Relaxed structures: SrZr2Pt2

One point defect at a time was put into SrZr2Pt2: Sr vacancy; Pt vacancy; O interstitial. The perfect cell has 25 atoms. Its lattice was held, and the atoms relaxed.

SrZr2Pt2 (I4/mmm), relaxed in r2SCAN+rVV10:
{"group": "I4/mmm", "cell": {"a": 4.676, "c": 10.763}, "sites": [["Pt", "4e", 0, 0, 0.3759], ["Sr", "2a", 0, 0, 0], ["Zr", "4d", 0, 0.5, 0.25]]}

A neutral Sr vacancy in SrZr2Pt2 (I4/mmm), 25-atom cell, relaxed in r2SCAN:
{"group": "I4/m", "cell": {"a": 10.482, "c": 10.83}, "sites": [["Pt", "4e", 0, 0, 0.3659], ["Pt", "16i", 0.106, 0.6929, 0.1228], ["Sr", "8h", 0.0924, 0.7146, 0.5], ["Zr", "4d", 0, 0.5, 0.25], ["Zr", "16i", 0.099, 0.1993, 0.2359]]}

A neutral Sr vacancy in SrZr2Pt2 (I4/mmm), 25-atom cell, relaxed in PBEsol:
{"group": "I4/m", "cell": {"a": 10.405, "c": 10.713}, "sites": [["Pt", "4e", 0, 0, 0.3682], ["Pt", "16i", 0.1058, 0.6934, 0.1233], ["Sr", "8h", 0.0934, 0.7127, 0.5], ["Zr", "4d", 0, 0.5, 0.25], ["Zr", "16i", 0.0989, 0.1992, 0.2372]]}

A neutral Sr vacancy in SrZr2Pt2 (I4/mmm), 25-atom cell, relaxed in r2SCAN+rVV10:
{"group": "I4/m", "cell": {"a": 10.456, "c": 10.763}, "sites": [["Pt", "4e", 0, 0, 0.367], ["Pt", "16i", 0.1062, 0.6928, 0.1226], ["Sr", "8h", 0.0926, 0.7143, 0.5], ["Zr", "4d", 0, 0.5, 0.25], ["Zr", "16i", 0.0989, 0.1991, 0.2357]]}

A neutral Pt vacancy in SrZr2Pt2 (I4/mmm), 25-atom cell, relaxed in r2SCAN:
{"group": "I4", "cell": {"a": 10.482, "c": 10.83}, "sites": [["Pt", "2a", 0, 0, 0.1695], ["Pt", "8c", 0.1003, 0.7007, 0.6757], ["Pt", "8c", 0.1012, 0.6985, 0.9249], ["Sr", "2a", 0, 0, 0.8025], ["Sr", "8c", 0.1003, 0.7007, 0.2978], ["Zr", "4b", 0, 0.5, 0.0506], ["Zr", "8c", 0.0987, 0.1989, 0.5527], ["Zr", "8c", 0.1022, 0.2011, 0.0495]]}

A neutral Pt vacancy in SrZr2Pt2 (I4/mmm), 25-atom cell, relaxed in PBEsol:
{"group": "I4", "cell": {"a": 10.405, "c": 10.713}, "sites": [["Pt", "2a", 0, 0, 0.1769], ["Pt", "8c", 0.0995, 0.7015, 0.6752], ["Pt", "8c", 0.1004, 0.6998, 0.9257], ["Sr", "2a", 0, 0, 0.8018], ["Sr", "8c", 0.1033, 0.6966, 0.2975], ["Zr", "4b", 0, 0.5, 0.0508], ["Zr", "8c", 0.0981, 0.197, 0.5477], ["Zr", "8c", 0.1019, 0.2003, 0.0526]]}

A neutral Pt vacancy in SrZr2Pt2 (I4/mmm), 25-atom cell, relaxed in r2SCAN+rVV10:
{"group": "I4", "cell": {"a": 10.456, "c": 10.763}, "sites": [["Pt", "2a", 0, 0, 0.1745], ["Pt", "8c", 0.0998, 0.7013, 0.6754], ["Pt", "8c", 0.1006, 0.6993, 0.9249], ["Sr", "2a", 0, 0, 0.8022], ["Sr", "8c", 0.102, 0.6983, 0.2976], ["Zr", "4b", 0, 0.5, 0.0505], ["Zr", "8c", 0.0984, 0.1979, 0.55], ["Zr", "8c", 0.102, 0.2005, 0.0514]]}

A neutral O interstitial in SrZr2Pt2 (I4/mmm), 25-atom cell, relaxed in r2SCAN:
26
Lattice="-7.0312 -2.3437 5.4148 2.3437 -7.0312 5.4148 -2.3437 7.0312 5.4148" pbc="T T T"
Zr -0.048 -2.305 2.687
Zr -2.394 -0.043 2.796
Pt -0.096 -0.009 4.219
Sr -2.354 -2.424 5.476
Sr -2.341 2.266 5.489
Pt -4.472 -4.968 6.75
Pt -0.03 -4.741 6.813
Pt -4.741 -0.039 6.816
Pt -4.741 4.662 6.799
O -6.042 -3.407 6.887
Pt -0.053 -0.07 6.878
Zr -4.807 -2.39 8.127
Zr -4.703 2.307 8.135
Zr -2.349 -4.743 8.219
Zr -0.041 -2.403 8.195
Zr -7.079 -0.056 8.18
Zr -2.421 -0.069 8.172
Pt -7.014 2.256 9.457
Pt -2.404 2.296 9.525
Pt -2.375 -7.098 9.562
Pt -2.378 -2.383 9.552
Sr -0.19 0.079 10.744
Sr -4.76 -4.726 10.893
Sr -4.758 -0.003 10.898
Zr -4.72 -2.395 13.593
Zr -7.064 -0.06 13.609

A neutral O interstitial in SrZr2Pt2 (I4/mmm), 25-atom cell, relaxed in PBEsol:
26
Lattice="-6.98 -2.3267 5.3566 2.3267 -6.98 5.3566 -2.3267 6.98 5.3566" pbc="T T T"
Zr -0.044 -2.296 2.662
Zr -2.373 -0.045 2.764
Pt -0.091 -0.013 4.171
Sr -2.336 -2.405 5.419
Sr -2.325 2.247 5.429
Pt -4.448 -4.922 6.675
Pt -0.03 -4.707 6.742
Pt -4.707 -0.038 6.742
Pt -4.708 4.627 6.73
O -5.995 -3.384 6.801
Pt -0.051 -0.069 6.806
Zr -4.764 -2.375 8.043
Zr -4.672 2.29 8.048
Zr -2.331 -4.707 8.132
Zr -0.04 -2.386 8.11
Zr -7.026 -0.061 8.092
Zr -2.403 -0.065 8.081
Pt -2.362 -2.362 9.447
Pt -6.964 2.239 9.36
Pt -2.389 2.279 9.423
Pt -2.358 -7.045 9.455
Sr -0.194 0.084 10.623
Sr -4.726 -4.692 10.78
Sr -4.72 -0.007 10.782
Zr -4.686 -2.377 13.449
Zr -7.015 -0.057 13.464

A neutral O interstitial in SrZr2Pt2 (I4/mmm), 25-atom cell, relaxed in r2SCAN+rVV10:
26
Lattice="-7.014 -2.338 5.3816 2.338 -7.014 5.3816 -2.338 7.014 5.3816" pbc="T T T"
Zr -0.046 -2.302 2.672
Zr -2.386 -0.043 2.778
Pt -0.093 -0.011 4.196
Sr -2.35 -2.417 5.444
Sr -2.336 2.262 5.456
Pt -4.464 -4.953 6.707
Pt -0.03 -4.729 6.768
O -6.026 -3.4 6.835
Pt -0.053 -0.069 6.834
Pt -4.73 -0.04 6.772
Pt -4.729 4.651 6.756
Zr -4.792 -2.386 8.078
Zr -0.041 -2.397 8.145
Zr -7.062 -0.057 8.13
Zr -2.416 -0.067 8.121
Zr -4.693 2.301 8.085
Zr -2.342 -4.732 8.171
Pt -6.998 2.25 9.403
Pt -2.368 -7.081 9.506
Pt -2.373 -2.376 9.496
Pt -2.399 2.291 9.471
Sr -0.193 0.082 10.673
Sr -4.747 -4.715 10.828
Sr -4.745 -0.006 10.831
Zr -4.708 -2.389 13.51
Zr -7.047 -0.059 13.528
